Trigonal LuInS2 from first principles

LuInS2 was modelled from YInSe2 (R3m) by replacing Y by Lu, then replacing Se by S.

r2SCAN: meta-GGA DFT (our DFT code), gave the structure
HSE06: hybrid DFT (VASP), at the r2SCAN geometry
PBEsol: plane-wave DFT (our DFT code), relaxed for itself
r2SCAN+rVV10+SOC: meta-GGA DFT (our DFT code), relaxed for itself

Computing times, on virtual CPUs of a shared Intel Xeon server
Method | k-points | One run
r2SCAN (our DFT code) | 9×9×9 | 3.1 min on 1 CPU
PBEsol (our DFT code) | 9×9×9 | 72 s on 1 CPU
r2SCAN+rVV10+SOC (our DFT code) | 9×9×9 | 3.4 min on 2 CPUs
HSE06 (VASP) | 4×4×4 | not given
r2SCAN0 (VASP) | 4×4×4 | not given
One run is the wall time to compute the 4-atom cell from scratch, at fixed geometry with those k-points, plus any analysis of its bands, orbitals and charges, which differs between methods. Semilocal runs correct the energies, forces and stresses of HSE06 (VASP) and r2SCAN0 (VASP) for a coarse k-mesh, and a single run's time leaves them out.

The formation energy's elemental references include the S8 molecule. The HSE06 k-mesh is coarse, which can put its gap about 0.05 eV off.

The crystal is trigonal, R3m (No. 160, hexagonal axes), with a = 3.873 Å, c = 22.806 Å. Its sites are S 3a (0, 0, 0.3969), 3a (0, 0, 0.5998); Lu 3a (0, 0, 0.0002); In 3a (0, 0, 0.1714). Lu has 6 S at 2.66 to 2.71 Å; In has 6 S at 3.11 to 3.32 Å.

At 0 K, r2SCAN finds no imaginary vibration at the zone centre.

Property | Method and value
Band gap (eV) | r2SCAN gives 1.05, HSE06 gives 1.39, PBEsol gives 0.47, r2SCAN+rVV10+SOC gives 0.89
Formation energy (eV/atom) | r2SCAN gives −1.591, PBEsol gives −1.385
Volume per atom (Å³) | r2SCAN gives 24.69, PBEsol gives 23.49, r2SCAN+rVV10+SOC gives 24.11
Mean static permittivity | PBEsol gives 40.4
Bulk modulus (GPa) | PBEsol gives 48
Harmonic-mean electron mass (m_e) | r2SCAN gives 0.455, PBEsol gives 0.321

In r2SCAN the gap is indirect; the valence edge is mainly S p; the conduction edge is mainly In p and Lu d. r2SCAN0 typically makes a semiconductor's gap 0.7 eV too wide. The hybrid r2SCAN0 in the program VASP disagrees on the band gap, giving 2.18 eV. Local-orbital PBEsol in the program CP2K has no result, as it failed a test of convergence.